Triclinic Al2SeSBr2 from first principles

Al2SeSBr2 was built from AlSCl (C2/m) by replacing 50% of the S by Se in an ordered pattern, then replacing Cl by Br.

We optimised the atoms and lattice with plane-wave HSE06+D3 in VASP, keeping the symmetry. For comparison we relaxed it with r2SCAN+D3(BJ) (our DFT code) and r2SCAN+D3(BJ)-ATM (our DFT code).

Computing times, on virtual CPUs of a shared AMD EPYC server
Method | k-points | One run
HSE06+D3 (VASP) | 2×2×2 | not given
r2SCAN+D3(BJ) (our DFT code) | 4×4×4 | 92 s on 1 CPU
r2SCAN+D3(BJ)-ATM (our DFT code) | 4×4×4 | 57 s on 1 CPU
HSE12+SOC (our DFT code) | 3×3×2 | 3 min on 4 CPUs
HSE06+BSE (VASP) | 4×4×4 | not given
One run is the wall time to compute the 12-atom cell from scratch, at fixed geometry with those k-points, plus any analysis of its bands, orbitals and charges, which differs between methods. Semilocal runs correct the energies, forces and stresses of HSE06+D3 (VASP) for a coarse k-mesh, and a single run's time leaves them out. The time of a method with +BSE in its name includes its semilocal bands and screening, but not the run whose gap it borrows.

The formation energy's elemental references include the Br2 molecule and the S8 molecule. HSE06+D3 (VASP): In tests on layered crystals, this functional mostly had a layer's own lattice within 1%, but put the layers 2 to 3% too far apart. The HSE06+D3 k-mesh is coarse, which can put its gap about 0.05 eV off.

{"space_group": "P-1 (No. 2)", "abc_angstrom": [7.492, 7.501, 7.858], "angles": [61.52, 63.12, 75.3], "sites": [["Al", "2i", 0.3545, 0.1912, 0.9465], ["Al", "2i", 0.6433, 0.3165, 0.0492], ["Se", "2i", 0.28, 0.8389, 0.1866], ["S", "2i", 0.2982, 0.3453, 0.1596], ["Br", "2i", 0.2173, 0.3452, 0.7056], ["Br", "2i", 0.7659, 0.1574, 0.3015]]}

Band gap (eV): HSE06+D3 gives 4.31, r2SCAN+D3(BJ) gives 3.70, r2SCAN+D3(BJ)-ATM gives 3.70
Formation energy (eV/atom): r2SCAN+D3(BJ) gives −1.299, r2SCAN+D3(BJ)-ATM gives −1.297
Volume per atom (Å³): HSE06+D3 gives 28.82, r2SCAN+D3(BJ) gives 27.23, r2SCAN+D3(BJ)-ATM gives 27.53

In HSE06+D3 the valence edge is mainly Br p. The machine-learned potential PET-OMAD-S+D3(BJ) has no result, as it relaxes the crystal to another structure. Excitons were added by the Bethe-Salpeter equation (HSE06+BSE, in VASP), on PBEsol bands moved rigidly to the gap of HSE06+D3. In tests, such excitons' binding energies lay up to 35% above those of published calculations. The ions are held still. In a polar crystal their screening weakens the real binding, at times severalfold if it is well under 1 eV. The equation's k-mesh and limited bands can put its refractive index 5% off, or 10% near the absorption edge. HSE06's gap is often 1 to 3 eV too narrow in a wide-gap crystal, and about 1 eV in a thin film, which puts the excitons too low by as much, and an index up to 15% too high. In HSE06+BSE, the lowest direct exciton's binding energy is 0.69 eV and the mean refractive index at 589 nm is 2.12. The binding energy counts from the smallest direct gap, and that exciton is dark or weak.

At 0 K, HSE06+D3 finds no imaginary vibration at the zone centre.